Relaxed structures: Ni2GeSi

In Ni2GeSi, every Ni atom was replaced by Co, Ru, Pd or Pt. Each began in the structure of Ni2GeSi, and the atoms and the lattice relaxed within its symmetry.

Pt2GeSi (P21), relaxed in PBE (VASP):
{"group": "P2_1", "cell": {"a": 4.9, "b": 4.649, "c": 6.012, "beta": 99.8}, "sites": [["Ge", "2a", 0.3389, 0.6482, 0.9433], ["Pt", "2a", 0.0789, 0.1414, 0.8569], ["Pt", "2a", 0.3344, 0.8502, 0.5323], ["Si", "2a", 0.1754, 0.3602, 0.501]]}

Pt2GeSi (P21), held on the lattice of Ni2GeSi, relaxed in PBE (VASP):
{"group": "P2_1", "cell": {"a": 4.653, "b": 4.552, "c": 4.704, "beta": 91.99}, "sites": [["Ge", "2a", 0.3549, 0.6574, 0.9262], ["Pt", "2a", 0.1484, 0.1706, 0.9238], ["Pt", "2a", 0.3191, 0.8351, 0.4469], ["Si", "2a", 0.1635, 0.3369, 0.4158]]}
